Relaxed structures: Sc10Ge3Te3

One point defect at a time was put into Sc10Ge3Te3: Sc vacancy (next to 2 Ge, 10 Sc and 3 Te); Sc-on-Te antisite; Ge-on-Te antisite. The perfect cell has 32 atoms. Its lattice was held, and the atoms relaxed.

Sc10Ge3Te3 (P-62m), relaxed in r2SCAN:
{"group": "P-62m", "cell": {"a": 8.217, "c": 5.829}, "sites": [["Ge", "3f", 0, 0.6157, 0], ["Sc", "3f", 0, 0.247, 0], ["Sc", "3g", 0, 0.7525, 0.5], ["Sc", "4h", "1/3", "2/3", 0.2399], ["Te", "3g", 0, 0.3899, 0.5]]}

Sc10Ge3Te3 (P-62m), relaxed in PBEsol:
{"group": "P-62m", "cell": {"a": 8.142, "c": 5.74}, "sites": [["Ge", "3f", 0, 0.6138, 0], ["Sc", "3f", 0, 0.2462, 0], ["Sc", "3g", 0, 0.7537, 0.5], ["Sc", "4h", "1/3", "2/3", 0.2408], ["Te", "3g", 0, 0.3913, 0.5]]}

Sc10Ge3Te3 (P-62m), relaxed in r2SCAN+D3(BJ)-ATM:
{"group": "P-62m", "cell": {"a": 8.183, "c": 5.791}, "sites": [["Ge", "3f", 0, 0.3845, 0], ["Sc", "3f", 0, 0.7535, 0], ["Sc", "3g", 0, 0.247, 0.5], ["Sc", "4h", "1/3", "2/3", 0.24], ["Te", "3g", 0, 0.6099, 0.5]]}

A neutral Sc vacancy (next to 2 Ge, 10 Sc and 3 Te) in Sc10Ge3Te3 (P-62m), 32-atom cell, relaxed in r2SCAN:
{"group": "Amm2", "cell": {"a": 11.658, "b": 14.232, "c": 8.217}, "sites": [["Ge", "4c", 0.2589, 0, 0.6124], ["Ge", "8f", 0.2495, 0.1923, 0.1917], ["Sc", "2b", 0.5, 0, 0.7496], ["Sc", "4c", 0.25, 0, 0.2471], ["Sc", "4d", 0, 0.1231, 0.1301], ["Sc", "4e", 0.5, 0.1224, 0.1233], ["Sc", "8f", 0.1303, 0.1677, 0.4984], ["Sc", "8f", 0.2506, 0.1199, 0.8775], ["Sc", "8f", 0.3701, 0.1679, 0.4985], ["Te", "2a", 0, 0, 0.399], ["Te", "2b", 0.5, 0, 0.3894], ["Te", "4d", 0, 0.1831, 0.805], ["Te", "4e", 0.5, 0.1945, 0.8042]]}

A neutral Sc vacancy (next to 2 Ge, 10 Sc and 3 Te) in Sc10Ge3Te3 (P-62m), 32-atom cell, relaxed in PBEsol:
{"group": "Amm2", "cell": {"a": 11.48, "b": 14.103, "c": 8.142}, "sites": [["Ge", "4c", 0.2572, 0, 0.6102], ["Ge", "8f", 0.25, 0.193, 0.1922], ["Sc", "2b", 0.5, 0, 0.7516], ["Sc", "4c", 0.2498, 0, 0.248], ["Sc", "4d", 0, 0.1236, 0.1311], ["Sc", "4e", 0.5, 0.1219, 0.1231], ["Sc", "8f", 0.1296, 0.1689, 0.4972], ["Sc", "8f", 0.2513, 0.12, 0.8773], ["Sc", "8f", 0.3705, 0.1679, 0.4986], ["Te", "2a", 0, 0, 0.4019], ["Te", "2b", 0.5, 0, 0.3919], ["Te", "4d", 0, 0.1823, 0.8041], ["Te", "4e", 0.5, 0.1952, 0.8034]]}

A neutral Sc vacancy (next to 2 Ge, 10 Sc and 3 Te) in Sc10Ge3Te3 (P-62m), 32-atom cell, relaxed in r2SCAN+D3(BJ)-ATM:
{"group": "Amm2", "cell": {"a": 11.583, "b": 14.173, "c": 8.183}, "sites": [["Ge", "4c", 0.2583, 0, 0.3879], ["Ge", "8f", 0.2497, 0.1924, 0.8082], ["Sc", "2b", 0.5, 0, 0.2495], ["Sc", "4c", 0.2499, 0, 0.7531], ["Sc", "4d", 0, 0.1229, 0.8698], ["Sc", "4e", 0.5, 0.1222, 0.8769], ["Sc", "8f", 0.1302, 0.168, 0.5018], ["Sc", "8f", 0.2506, 0.1197, 0.1224], ["Sc", "8f", 0.3702, 0.1679, 0.5015], ["Te", "2a", 0, 0, 0.5999], ["Te", "2b", 0.5, 0, 0.61], ["Te", "4d", 0, 0.1824, 0.1953], ["Te", "4e", 0.5, 0.1946, 0.196]]}

A neutral Sc-on-Te antisite in Sc10Ge3Te3 (P-62m), 32-atom cell, relaxed in r2SCAN (doubtful: the result may have an error that comes from the set-up or the analysis):
{"group": "Amm2", "cell": {"a": 11.658, "b": 14.232, "c": 8.217}, "sites": [["Ge", "4c", 0.2314, 0, 0.6038], ["Ge", "8f", 0.2545, 0.1928, 0.1904], ["Sc", "2a", 0, 0, 0.4183], ["Sc", "2a", 0, 0, 0.7653], ["Sc", "2b", 0.5, 0, 0.7486], ["Sc", "4c", 0.2455, 0, 0.2374], ["Sc", "4d", 0, 0.1166, 0.1362], ["Sc", "4e", 0.5, 0.1245, 0.1199], ["Sc", "8f", 0.1301, 0.1718, 0.5024], ["Sc", "8f", 0.2542, 0.1234, 0.8751], ["Sc", "8f", 0.3702, 0.1644, 0.4977], ["Te", "2b", 0.5, 0, 0.3859], ["Te", "4d", 0, 0.194, 0.8112], ["Te", "4e", 0.5, 0.1952, 0.8012]]}

A neutral Sc-on-Te antisite in Sc10Ge3Te3 (P-62m), 32-atom cell, relaxed in PBEsol (doubtful: the result may have an error that comes from the set-up or the analysis):
{"group": "Amm2", "cell": {"a": 11.48, "b": 14.103, "c": 8.142}, "sites": [["Ge", "4c", 0.2336, 0, 0.6032], ["Ge", "8f", 0.2538, 0.1935, 0.1919], ["Sc", "2a", 0, 0, 0.4151], ["Sc", "2a", 0, 0, 0.764], ["Sc", "2b", 0.5, 0, 0.7499], ["Sc", "4c", 0.2483, 0, 0.2388], ["Sc", "4d", 0, 0.1174, 0.1336], ["Sc", "4e", 0.5, 0.1236, 0.12], ["Sc", "8f", 0.1303, 0.1712, 0.5022], ["Sc", "8f", 0.2531, 0.1232, 0.8757], ["Sc", "8f", 0.3705, 0.1647, 0.4982], ["Te", "2b", 0.5, 0, 0.3879], ["Te", "4d", 0, 0.1951, 0.8089], ["Te", "4e", 0.5, 0.1959, 0.8014]]}

A neutral Sc-on-Te antisite in Sc10Ge3Te3 (P-62m), 32-atom cell, relaxed in r2SCAN+D3(BJ)-ATM (doubtful: the result may have an error that comes from the set-up or the analysis):
{"group": "Amm2", "cell": {"a": 11.583, "b": 14.173, "c": 8.183}, "sites": [["Ge", "4c", 0.2319, 0, 0.3962], ["Ge", "8f", 0.2543, 0.1928, 0.8094], ["Sc", "2a", 0, 0, 0.2344], ["Sc", "2a", 0, 0, 0.5819], ["Sc", "2b", 0.5, 0, 0.2509], ["Sc", "4c", 0.2462, 0, 0.7629], ["Sc", "4d", 0, 0.1165, 0.8643], ["Sc", "4e", 0.5, 0.1242, 0.8803], ["Sc", "8f", 0.1302, 0.1716, 0.4976], ["Sc", "8f", 0.254, 0.1232, 0.1246], ["Sc", "8f", 0.3702, 0.1644, 0.5022], ["Te", "2b", 0.5, 0, 0.6139], ["Te", "4d", 0, 0.1942, 0.1892], ["Te", "4e", 0.5, 0.1954, 0.1988]]}

A neutral Ge-on-Te antisite in Sc10Ge3Te3 (P-62m), 32-atom cell, relaxed in r2SCAN:
{"group": "Amm2", "cell": {"a": 11.658, "b": 14.232, "c": 8.217}, "sites": [["Ge", "2a", 0, 0, 0.3903], ["Ge", "4c", 0.2506, 0, 0.6153], ["Ge", "8f", 0.2493, 0.1925, 0.1913], ["Sc", "2a", 0, 0, 0.7464], ["Sc", "2b", 0.5, 0, 0.7517], ["Sc", "4c", 0.2451, 0, 0.247], ["Sc", "4d", 0, 0.118, 0.1308], ["Sc", "4e", 0.5, 0.1236, 0.1232], ["Sc", "8f", 0.1278, 0.1601, 0.4971], ["Sc", "8f", 0.2507, 0.1228, 0.877], ["Sc", "8f", 0.3695, 0.1673, 0.5004], ["Te", "2b", 0.5, 0, 0.3901], ["Te", "4d", 0, 0.1946, 0.8077], ["Te", "4e", 0.5, 0.1948, 0.8051]]}

A neutral Ge-on-Te antisite in Sc10Ge3Te3 (P-62m), 32-atom cell, relaxed in PBEsol:
{"group": "Amm2", "cell": {"a": 11.48, "b": 14.103, "c": 8.142}, "sites": [["Ge", "2a", 0, 0, 0.3922], ["Ge", "4c", 0.2506, 0, 0.6135], ["Ge", "8f", 0.2492, 0.1935, 0.1922], ["Sc", "2a", 0, 0, 0.7479], ["Sc", "2b", 0.5, 0, 0.7531], ["Sc", "4c", 0.246, 0, 0.2465], ["Sc", "4d", 0, 0.1177, 0.1301], ["Sc", "4e", 0.5, 0.123, 0.1226], ["Sc", "8f", 0.1276, 0.1607, 0.4973], ["Sc", "8f", 0.2507, 0.1225, 0.8772], ["Sc", "8f", 0.3701, 0.1672, 0.5003], ["Te", "2b", 0.5, 0, 0.3914], ["Te", "4d", 0, 0.1954, 0.8067], ["Te", "4e", 0.5, 0.1956, 0.8043]]}

A neutral Ge-on-Te antisite in Sc10Ge3Te3 (P-62m), 32-atom cell, relaxed in r2SCAN+D3(BJ)-ATM:
{"group": "Amm2", "cell": {"a": 11.583, "b": 14.173, "c": 8.183}, "sites": [["Ge", "2a", 0, 0, 0.6094], ["Ge", "4c", 0.2506, 0, 0.3849], ["Ge", "8f", 0.2493, 0.1926, 0.8086], ["Sc", "2a", 0, 0, 0.2531], ["Sc", "2b", 0.5, 0, 0.2477], ["Sc", "4c", 0.2454, 0, 0.7533], ["Sc", "4d", 0, 0.1179, 0.8696], ["Sc", "4e", 0.5, 0.1233, 0.877], ["Sc", "8f", 0.1278, 0.1603, 0.5028], ["Sc", "8f", 0.2507, 0.1226, 0.1228], ["Sc", "8f", 0.3696, 0.1674, 0.4997], ["Te", "2b", 0.5, 0, 0.6096], ["Te", "4d", 0, 0.1948, 0.1925], ["Te", "4e", 0.5, 0.1949, 0.1951]]}
